Relaxed structures from a DFT study of Ge on In's site in InAs (F-43m)

They can include metastable forms and reference structures, such as a clean host or a free molecule. Learned potentials proposed many of the starting structures, and made any amorphous part.

A periodic cell (As27GeIn26, charge +1), relaxed in r2SCAN+rVV10:
54
Lattice="9.1235 0 -9.1235 0 9.1235 -9.1235 9.1235 9.1235 0" pbc="T T T"
As 10.558 10.565 -16.807
As 16.8 16.799 -16.803
As 13.688 13.686 -16.729
As 10.646 7.605 -13.671
As 7.609 10.638 -13.673
As 13.686 10.644 -13.684
As 10.642 13.684 -13.684
As 16.728 13.685 -13.686
As 13.684 16.736 -13.687
In 6.08 6.086 -12.165
In 12.165 12.168 -12.159
In 9.128 9.124 -12.148
As 10.638 4.577 -10.641
As 7.595 7.602 -10.649
As 13.671 7.605 -10.646
As 4.572 10.643 -10.634
As 10.645 10.646 -10.644
As 16.806 10.561 -10.565
As 7.605 13.67 -10.642
As 13.681 13.688 -10.639
As 10.572 16.803 -10.568
In 6.095 3.035 -9.096
In 3.038 6.096 -9.088
In 9.123 6.105 -9.124
In 6.096 9.127 -9.119
In 12.152 9.125 -9.123
In 9.124 12.156 -9.12
Ge 9.124 18.238 -9.122
As 7.605 4.576 -7.611
As 4.574 7.608 -7.599
As 10.646 7.6 -7.6
As 7.602 10.644 -7.6
As 13.673 10.64 -7.611
As 10.64 13.673 -7.604
In 6.093 0.033 -6.092
In 3.044 3.042 -6.079
In 9.09 3.04 -6.091
In 0.031 6.094 -6.082
In 6.079 6.078 -6.076
In 12.168 6.088 -6.08
In 3.031 9.103 -6.087
In 9.123 9.123 -6.092
In 6.087 12.167 -6.083
As 4.563 4.551 -4.564
As 7.605 7.6 -4.572
As 10.637 10.639 -4.574
In 3.037 0.036 -3.03
In 0.032 3.036 -3.027
In 6.082 3.042 -3.041
In 3.051 6.075 -3.047
In 9.102 6.09 -3.029
In 6.092 9.097 -3.034
In 3.026 3.04 -0.025
In 6.088 6.092 -0.03

A periodic cell (As27GeIn26, charge -1), relaxed in r2SCAN+rVV10:
54
Lattice="9.1235 0 -9.1235 0 9.1235 -9.1235 9.1235 9.1235 0" pbc="T T T"
In 15.215 15.23 -18.157
As 10.51 10.547 -16.864
As 13.651 13.637 -16.735
As 16.688 16.791 -16.638
In 12.111 9.143 -15.263
In 15.196 12.166 -15.186
In 12.167 15.18 -15.199
In 18.194 15.218 -15.188
In 6.033 9.117 -15.146
As 10.633 7.613 -13.688
As 13.679 10.601 -13.69
As 7.58 10.668 -13.671
As 10.633 13.637 -13.714
As 16.736 13.651 -13.652
As 13.693 16.677 -13.677
In 6.095 6.063 -12.154
In 3.105 9.118 -12.209
In 9.119 9.147 -12.168
In 12.185 12.166 -12.172
In 9.143 3.033 -12.13
In 12.189 6.142 -12.149
In 15.267 9.177 -12.1
In 9.215 15.234 -12.147
As 4.582 10.672 -10.667
As 10.741 16.791 -10.674
As 10.661 4.597 -10.646
As 7.605 7.611 -10.644
As 13.719 7.628 -10.605
As 10.649 10.653 -10.635
As 13.722 13.65 -10.635
As 7.634 13.755 -10.611
As 16.839 10.63 -10.523
In 12.189 15.215 -9.174
Ge 9.078 18.071 -9.17
In 6.112 3.035 -9.096
In 9.133 6.104 -9.114
In 6.082 9.147 -9.128
In 12.181 9.151 -9.098
In 9.135 12.188 -9.111
As 7.602 4.598 -7.584
As 4.565 7.613 -7.612
As 10.658 7.613 -7.586
As 7.612 10.653 -7.596
As 13.685 10.674 -7.564
As 10.639 13.744 -7.609
In 9.111 3 -6.126
In 3.034 3.106 -6.083
In 6.102 6.142 -6.053
In 9.148 9.152 -6.061
As 10.681 10.673 -4.553
As 4.574 4.604 -4.549
As 7.643 7.629 -4.521
In 6.117 3.114 -3.012
In 2.999 3.001 -0.016

A periodic cell (As27GeIn26, atomic moments summing to 0.6 μB), relaxed in r2SCAN+rVV10:
54
Lattice="9.1235 0 -9.1235 0 9.1235 -9.1235 9.1235 9.1235 0" pbc="T T T"
In 15.222 15.225 -18.221
As 10.55 10.578 -16.821
As 13.672 13.671 -16.732
As 16.758 16.802 -16.737
In 9.114 6.098 -15.202
In 12.138 9.126 -15.226
In 15.201 12.174 -15.193
In 12.172 15.205 -15.198
As 10.642 7.605 -13.68
As 7.598 10.649 -13.675
As 13.688 10.624 -13.68
As 10.641 13.67 -13.696
As 16.731 13.676 -13.668
As 13.69 16.719 -13.68
In 6.085 6.083 -12.159
In 9.127 9.134 -12.158
In 6.098 12.19 -12.15
In 12.179 12.173 -12.164
In 15.247 9.135 -12.123
In 9.158 15.225 -12.143
As 10.648 4.585 -10.645
As 7.6 7.61 -10.645
As 13.698 7.61 -10.63
As 4.575 10.652 -10.646
As 10.649 10.652 -10.644
As 7.618 13.704 -10.63
As 13.701 13.678 -10.634
As 10.64 16.803 -10.605
As 16.824 10.6 -10.541
In 6.099 3.036 -9.096
In 3.045 6.099 -9.125
In 9.124 6.102 -9.12
In 6.089 9.135 -9.117
In 12.164 9.13 -9.12
In 9.128 12.168 -9.115
Ge 9.118 18.19 -9.128
As 7.601 4.583 -7.596
As 4.566 7.609 -7.599
As 10.649 7.603 -7.596
As 13.677 10.648 -7.596
As 7.602 10.651 -7.594
As 10.638 13.703 -7.606
In 6.072 0.012 -6.068
In 9.103 3.029 -6.098
In 3.033 3.059 -6.087
In 6.084 6.1 -6.06
In 9.127 9.13 -6.079
As 4.563 4.561 -4.561
As 10.65 10.648 -4.565
As 7.619 7.607 -4.545
In 3.06 0.015 -3.048
In 0.024 3.036 -3.021
In 3.062 6.1 -3.04
In 3.021 3.031 -0.02

A periodic cell (As64GeIn63, charge +1), relaxed in r2SCAN+rVV10:
128
Lattice="-12.1647 0 12.1647 0 12.1647 12.1647 -12.1647 12.1647 0" pbc="T T T"
Ge 0 -0.001 0.001
In -3.027 3.028 0.03
In -6.082 6.082 0.001
In -9.137 9.139 0.034
In -3.028 0.032 3.027
In -6.088 3.046 3.047
In -0.033 3.03 3.028
In -9.118 6.076 3.048
In -3.048 6.088 3.047
In -12.133 9.138 3.029
In -6.077 9.118 3.048
In -9.139 12.135 3.029
As -4.563 4.562 4.562
As -7.603 7.602 4.562
As -10.645 10.646 4.576
As -13.684 13.684 4.574
In -6.083 0.001 6.083
In -9.118 3.046 6.078
In -3.048 3.047 6.088
In -12.165 6.082 6.083
In -6.083 6.082 6.083
In -0.001 6.082 6.083
In -15.205 9.125 6.08
In -9.118 9.117 6.089
In -3.047 9.117 6.077
In -12.165 12.165 6.099
In -6.082 12.165 6.083
In -9.125 15.206 6.081
As -7.603 4.562 7.603
As -10.647 7.603 7.604
As -4.562 7.602 7.603
As -13.689 10.641 7.605
As -7.603 10.646 7.603
As -16.726 13.683 7.604
As -10.641 13.689 7.605
As -13.684 16.725 7.603
In -9.137 0.033 9.139
In -12.134 3.028 9.139
In -6.078 3.047 9.119
In -15.206 6.081 9.124
In -9.118 6.088 9.118
In -3.047 6.076 9.118
In -18.25 9.125 9.126
In -12.164 9.126 9.125
In -6.089 9.117 9.118
In -0.031 9.137 9.139
In -3.027 12.133 9.137
In -15.205 12.166 9.126
In -9.125 12.164 9.125
In -12.166 15.205 9.126
In -6.08 15.206 9.124
In -9.124 18.251 9.126
As -10.647 4.576 10.646
As -13.69 7.605 10.641
As -7.604 7.603 10.647
As -16.726 10.642 10.642
As -10.644 10.645 10.644
As -4.576 10.645 10.644
As -19.756 13.685 10.648
As -13.685 13.686 10.645
As -7.604 13.689 10.64
As -16.726 16.725 10.647
As -10.64 16.725 10.641
As -13.684 19.754 10.646
In -9.14 3.029 12.135
In -3.028 9.138 12.133
In -12.166 6.1 12.165
In -6.083 6.082 12.165
In -15.205 9.127 12.166
In -9.126 9.125 12.164
In -18.232 12.166 12.167
In -12.165 12.165 12.165
In -6.099 12.165 12.164
In -15.205 15.205 12.165
In -9.126 15.204 12.166
In -12.165 18.231 12.166
As -22.895 13.602 13.602
As -13.602 22.892 13.602
As -13.685 4.575 13.683
As -16.726 7.604 13.683
As -10.641 7.605 13.689
As -19.754 10.647 13.687
As -13.686 10.645 13.686
As -7.604 10.64 13.689
As -16.726 13.69 13.69
As -10.645 13.685 13.685
As -4.575 13.684 13.683
As -19.786 16.71 13.681
As -13.689 16.725 13.69
As -7.603 16.725 13.684
As -16.709 19.785 13.68
As -10.645 19.754 13.685
In -9.125 6.081 15.206
In -12.166 9.126 15.205
In -6.08 9.124 15.205
In -15.205 12.165 15.205
In -9.126 12.166 15.204
In -18.251 15.206 15.206
In -12.164 15.204 15.205
In -15.206 18.25 15.206
As -13.683 7.603 16.726
As -16.726 10.646 16.727
As -10.64 10.64 16.726
As -19.786 13.681 16.71
As -13.689 13.689 16.726
As -7.604 13.683 16.726
As -22.814 16.71 16.709
As -16.727 16.727 16.727
As -10.646 16.725 16.727
As -19.768 19.768 16.726
As -13.68 19.785 16.709
As -16.709 22.814 16.709
In -12.166 12.164 18.232
In -15.206 15.206 18.25
In -18.247 18.248 18.247
In -9.125 9.125 18.251
As -13.684 10.644 19.755
As -16.709 13.68 19.785
As -10.647 13.684 19.756
As -19.768 16.727 19.767
As -13.681 16.709 19.786
As -22.814 19.785 19.785
As -16.727 19.769 19.768
As -19.785 22.815 19.785
As -16.709 16.709 22.813
As -19.785 19.786 22.816
As -13.601 13.601 22.893
As -22.892 22.893 22.893

A periodic cell (As27GeIn26, charge +1), relaxed in HSE06:
54
Lattice="9.1235 0 -9.1235 0 9.1235 -9.1235 9.1235 9.1235 0" pbc="T T T"
As 10.558 10.565 -16.807
As 16.8 16.799 -16.803
As 13.688 13.686 -16.729
As 10.646 7.605 -13.671
As 7.609 10.638 -13.673
As 13.686 10.644 -13.684
As 10.642 13.684 -13.684
As 16.728 13.685 -13.686
As 13.684 16.736 -13.687
In 6.08 6.086 -12.165
In 12.165 12.168 -12.159
In 9.128 9.124 -12.148
As 10.638 4.577 -10.641
As 7.595 7.602 -10.649
As 13.671 7.605 -10.646
As 4.572 10.643 -10.634
As 10.645 10.646 -10.644
As 16.806 10.561 -10.565
As 7.605 13.67 -10.642
As 13.681 13.688 -10.639
As 10.572 16.803 -10.568
In 6.095 3.035 -9.096
In 3.038 6.096 -9.088
In 9.123 6.105 -9.124
In 6.096 9.127 -9.119
In 12.152 9.125 -9.123
In 9.124 12.156 -9.12
Ge 9.124 18.238 -9.122
As 7.605 4.576 -7.611
As 4.574 7.608 -7.599
As 10.646 7.6 -7.6
As 7.602 10.644 -7.6
As 13.673 10.64 -7.611
As 10.64 13.673 -7.604
In 6.093 0.033 -6.092
In 3.044 3.042 -6.079
In 9.09 3.04 -6.091
In 0.031 6.094 -6.082
In 6.079 6.078 -6.076
In 12.168 6.088 -6.08
In 3.031 9.103 -6.087
In 9.123 9.123 -6.092
In 6.087 12.167 -6.083
As 4.563 4.551 -4.564
As 7.605 7.6 -4.572
As 10.637 10.639 -4.574
In 3.037 0.036 -3.03
In 0.032 3.036 -3.027
In 6.082 3.042 -3.041
In 3.051 6.075 -3.047
In 9.102 6.09 -3.029
In 6.092 9.097 -3.034
In 3.026 3.04 -0.025
In 6.088 6.092 -0.03

A periodic cell (As27GeIn26, net moment 1 μB), relaxed in HSE06:
54
Lattice="9.1235 0 -9.1235 0 9.1235 -9.1235 9.1235 9.1235 0" pbc="T T T"
In 15.219 15.223 -18.219
As 10.552 10.579 -16.818
As 13.674 13.672 -16.727
As 16.748 16.798 -16.725
In 9.112 6.095 -15.2
In 12.14 9.125 -15.228
In 15.205 12.169 -15.196
In 12.169 15.205 -15.201
As 10.641 7.609 -13.681
As 13.687 10.63 -13.681
As 7.597 10.651 -13.675
As 10.644 13.671 -13.694
As 16.729 13.676 -13.668
As 13.689 16.712 -13.68
In 6.087 6.084 -12.158
In 12.179 6.102 -12.162
In 3.064 9.131 -12.176
In 9.125 9.135 -12.159
In 6.097 12.191 -12.151
In 12.174 12.169 -12.162
In 15.241 9.133 -12.128
In 9.155 15.224 -12.147
As 10.649 4.582 -10.643
As 7.603 7.611 -10.641
As 13.696 7.61 -10.629
As 10.647 10.649 -10.639
As 4.573 10.653 -10.648
As 7.617 13.708 -10.63
As 13.701 13.677 -10.638
As 10.649 16.798 -10.617
As 16.816 10.606 -10.549
In 6.097 3.037 -9.097
In 3.047 6.096 -9.129
In 9.127 6.1 -9.118
In 6.087 9.136 -9.119
In 12.167 9.132 -9.117
In 9.128 12.172 -9.117
Ge 9.114 18.187 -9.132
As 7.604 4.582 -7.595
As 4.566 7.609 -7.601
As 10.649 7.608 -7.596
As 7.607 10.649 -7.597
As 13.68 10.651 -7.591
As 10.641 13.705 -7.604
In 6.068 0.007 -6.062
In 9.105 3.029 -6.097
In 3.037 3.063 -6.083
In 6.085 6.102 -6.064
In 9.13 9.132 -6.076
As 4.566 4.57 -4.556
As 10.655 10.65 -4.562
As 7.619 7.609 -4.546
In 0.023 3.037 -3.024
In 3.025 3.029 -0.018

A periodic cell (As27GeIn26, charge -1), relaxed in HSE06:
54
Lattice="9.1235 0 -9.1235 0 9.1235 -9.1235 9.1235 9.1235 0" pbc="T T T"
In 15.215 15.23 -18.157
As 10.51 10.547 -16.864
As 13.651 13.637 -16.735
As 16.688 16.791 -16.638
In 12.111 9.143 -15.263
In 15.196 12.166 -15.186
In 12.167 15.18 -15.199
In 18.194 15.218 -15.188
In 6.033 9.117 -15.146
As 10.633 7.613 -13.688
As 13.679 10.601 -13.69
As 7.58 10.668 -13.671
As 10.633 13.637 -13.714
As 16.736 13.651 -13.652
As 13.693 16.677 -13.677
In 6.095 6.063 -12.154
In 3.105 9.118 -12.209
In 9.119 9.147 -12.168
In 12.185 12.166 -12.172
In 9.143 3.033 -12.13
In 12.189 6.142 -12.149
In 15.267 9.177 -12.1
In 9.215 15.234 -12.147
As 4.582 10.672 -10.667
As 10.741 16.791 -10.674
As 10.661 4.597 -10.646
As 7.605 7.611 -10.644
As 13.719 7.628 -10.605
As 10.649 10.653 -10.635
As 13.722 13.65 -10.635
As 7.634 13.755 -10.611
As 16.839 10.63 -10.523
In 12.189 15.215 -9.174
Ge 9.078 18.071 -9.17
In 6.112 3.035 -9.096
In 9.133 6.104 -9.114
In 6.082 9.147 -9.128
In 12.181 9.151 -9.098
In 9.135 12.188 -9.111
As 7.602 4.598 -7.584
As 4.565 7.613 -7.612
As 10.658 7.613 -7.586
As 7.612 10.653 -7.596
As 13.685 10.674 -7.564
As 10.639 13.744 -7.609
In 9.111 3 -6.126
In 3.034 3.106 -6.083
In 6.102 6.142 -6.053
In 9.148 9.152 -6.061
As 10.681 10.673 -4.553
As 4.574 4.604 -4.549
As 7.643 7.629 -4.521
In 6.117 3.114 -3.012
In 2.999 3.001 -0.016

A periodic cell (As27GeIn26, charge +1), relaxed in DD-RSH-CAM:
54
Lattice="9.1235 0 -9.1235 0 9.1235 -9.1235 9.1235 9.1235 0" pbc="T T T"
As 10.558 10.565 -16.807
As 16.8 16.799 -16.803
As 13.688 13.686 -16.729
As 10.646 7.605 -13.671
As 7.609 10.638 -13.673
As 13.686 10.644 -13.684
As 10.642 13.684 -13.684
As 16.728 13.685 -13.686
As 13.684 16.736 -13.687
In 6.08 6.086 -12.165
In 12.165 12.168 -12.159
In 9.128 9.124 -12.148
As 10.638 4.577 -10.641
As 7.595 7.602 -10.649
As 13.671 7.605 -10.646
As 4.572 10.643 -10.634
As 10.645 10.646 -10.644
As 16.806 10.561 -10.565
As 7.605 13.67 -10.642
As 13.681 13.688 -10.639
As 10.572 16.803 -10.568
In 6.095 3.035 -9.096
In 3.038 6.096 -9.088
In 9.123 6.105 -9.124
In 6.096 9.127 -9.119
In 12.152 9.125 -9.123
In 9.124 12.156 -9.12
Ge 9.124 18.238 -9.122
As 7.605 4.576 -7.611
As 4.574 7.608 -7.599
As 10.646 7.6 -7.6
As 7.602 10.644 -7.6
As 13.673 10.64 -7.611
As 10.64 13.673 -7.604
In 6.093 0.033 -6.092
In 3.044 3.042 -6.079
In 9.09 3.04 -6.091
In 0.031 6.094 -6.082
In 6.079 6.078 -6.076
In 12.168 6.088 -6.08
In 3.031 9.103 -6.087
In 9.123 9.123 -6.092
In 6.087 12.167 -6.083
As 4.563 4.551 -4.564
As 7.605 7.6 -4.572
As 10.637 10.639 -4.574
In 3.037 0.036 -3.03
In 0.032 3.036 -3.027
In 6.082 3.042 -3.041
In 3.051 6.075 -3.047
In 9.102 6.09 -3.029
In 6.092 9.097 -3.034
In 3.026 3.04 -0.025
In 6.088 6.092 -0.03

A periodic cell (As27GeIn26, net moment 1 μB), relaxed in DD-RSH-CAM:
54
Lattice="9.1235 0 -9.1235 0 9.1235 -9.1235 9.1235 9.1235 0" pbc="T T T"
In 15.222 15.225 -18.221
As 10.55 10.578 -16.821
As 13.672 13.671 -16.732
As 16.758 16.802 -16.737
In 9.114 6.098 -15.202
In 12.138 9.126 -15.226
In 15.201 12.174 -15.193
In 12.172 15.205 -15.198
As 10.642 7.605 -13.68
As 7.598 10.649 -13.675
As 13.688 10.624 -13.68
As 10.641 13.67 -13.696
As 16.731 13.676 -13.668
As 13.69 16.719 -13.68
In 6.085 6.083 -12.159
In 9.127 9.134 -12.158
In 6.098 12.19 -12.15
In 12.179 12.173 -12.164
In 15.247 9.135 -12.123
In 9.158 15.225 -12.143
As 10.648 4.585 -10.645
As 7.6 7.61 -10.645
As 13.698 7.61 -10.63
As 4.575 10.652 -10.646
As 10.649 10.652 -10.644
As 7.618 13.704 -10.63
As 13.701 13.678 -10.634
As 10.64 16.803 -10.605
As 16.824 10.6 -10.541
In 6.099 3.036 -9.096
In 3.045 6.099 -9.125
In 9.124 6.102 -9.12
In 6.089 9.135 -9.117
In 12.164 9.13 -9.12
In 9.128 12.168 -9.115
Ge 9.118 18.19 -9.128
As 7.601 4.583 -7.596
As 4.566 7.609 -7.599
As 10.649 7.603 -7.596
As 13.677 10.648 -7.596
As 7.602 10.651 -7.594
As 10.638 13.703 -7.606
In 6.072 0.012 -6.068
In 9.103 3.029 -6.098
In 3.033 3.059 -6.087
In 6.084 6.1 -6.06
In 9.127 9.13 -6.079
As 4.563 4.561 -4.561
As 10.65 10.648 -4.565
As 7.619 7.607 -4.545
In 3.06 0.015 -3.048
In 0.024 3.036 -3.021
In 3.062 6.1 -3.04
In 3.021 3.031 -0.02

A periodic cell (As27GeIn26, charge -1), relaxed in DD-RSH-CAM:
54
Lattice="9.1235 0 -9.1235 0 9.1235 -9.1235 9.1235 9.1235 0" pbc="T T T"
In 15.215 15.23 -18.157
As 10.51 10.547 -16.864
As 13.651 13.637 -16.735
As 16.688 16.791 -16.638
In 12.111 9.143 -15.263
In 15.196 12.166 -15.186
In 12.167 15.18 -15.199
In 18.194 15.218 -15.188
In 6.033 9.117 -15.146
As 10.633 7.613 -13.688
As 13.679 10.601 -13.69
As 7.58 10.668 -13.671
As 10.633 13.637 -13.714
As 16.736 13.651 -13.652
As 13.693 16.677 -13.677
In 6.095 6.063 -12.154
In 3.105 9.118 -12.209
In 9.119 9.147 -12.168
In 12.185 12.166 -12.172
In 9.143 3.033 -12.13
In 12.189 6.142 -12.149
In 15.267 9.177 -12.1
In 9.215 15.234 -12.147
As 4.582 10.672 -10.667
As 10.741 16.791 -10.674
As 10.661 4.597 -10.646
As 7.605 7.611 -10.644
As 13.719 7.628 -10.605
As 10.649 10.653 -10.635
As 13.722 13.65 -10.635
As 7.634 13.755 -10.611
As 16.839 10.63 -10.523
In 12.189 15.215 -9.174
Ge 9.078 18.071 -9.17
In 6.112 3.035 -9.096
In 9.133 6.104 -9.114
In 6.082 9.147 -9.128
In 12.181 9.151 -9.098
In 9.135 12.188 -9.111
As 7.602 4.598 -7.584
As 4.565 7.613 -7.612
As 10.658 7.613 -7.586
As 7.612 10.653 -7.596
As 13.685 10.674 -7.564
As 10.639 13.744 -7.609
In 9.111 3 -6.126
In 3.034 3.106 -6.083
In 6.102 6.142 -6.053
In 9.148 9.152 -6.061
As 10.681 10.673 -4.553
As 4.574 4.604 -4.549
As 7.643 7.629 -4.521
In 6.117 3.114 -3.012
In 2.999 3.001 -0.016
